Crystal record: Y5PtZn4 (P4/mmm)

The starting structure is a calculated one from the Alexandria database (agm003638872).

Structure relaxed by r2SCAN in our DFT code. Also run on that structure: the hybrid HSE06 (our DFT code). Relaxed separately: PBEsol (our DFT code) and the machine-learned potential PET-OMat-S.

Computing times, on virtual CPUs of a shared AMD EPYC server
Method | k-points | One run
r2SCAN (our DFT code) | 10×10×2 | 73 s on 1 CPU
r2SCAN (GPAW) | 10×10×2 | not given
PBEsol (our DFT code) | 10×10×2 | 50 s on 1 CPU
HSE06 (our DFT code) | 10×10×2 | 46 s on 8 CPUs
HSEsol (our DFT code) | 10×10×2 | 2 min on 8 CPUs
PET-OMat-S | n/a | under 1 s on 1 CPU
One run is the wall time to compute the 10-atom cell from scratch, at fixed geometry with those k-points, plus any analysis of its bands, orbitals and charges, which differs between methods.

HSE06 tends to make a metal's bands too wide and its moments too large, so a GGA is often nearer to measurement. The density of states is a broadened average over interpolated bands, and can be 20% or more from the value at the Fermi level itself.

Formation energy (eV/atom): r2SCAN gives −0.591, PBEsol gives −0.530, PET-OMat-S gives −0.555
Volume per atom (Å³): r2SCAN gives 22.29, PBEsol gives 21.52, PET-OMat-S gives 22.55
Bulk modulus (GPa): PBEsol gives 75, PET-OMat-S gives 64
Density of states at E_F (states/eV per atom): r2SCAN gives 0.75, HSE06 gives 0.64, PBEsol gives 0.86
Shear modulus (GPa): PBEsol gives 37, PET-OMat-S gives 34
Debye temperature from elasticity (K): PBEsol gives 276, PET-OMat-S gives 266
Highest phonon at Γ (cm⁻¹): PBEsol gives 183, PET-OMat-S gives 176

It has no band gap in r2SCAN. It has none in HSE06 or HSEsol either.

At 0 K, PBEsol finds no imaginary vibration at the zone centre.

Tetragonal, P4/mmm (No. 123), with a = 3.559 Å, c = 17.606 Å
Zn 2h (1/2, 1/2, 0.1012), 2h (1/2, 1/2, 0.3009)
Y 1a (0, 0, 0), 2g (0, 0, 0.2021), 2g (0, 0, 0.4056)
Pt 1d (1/2, 1/2, 1/2)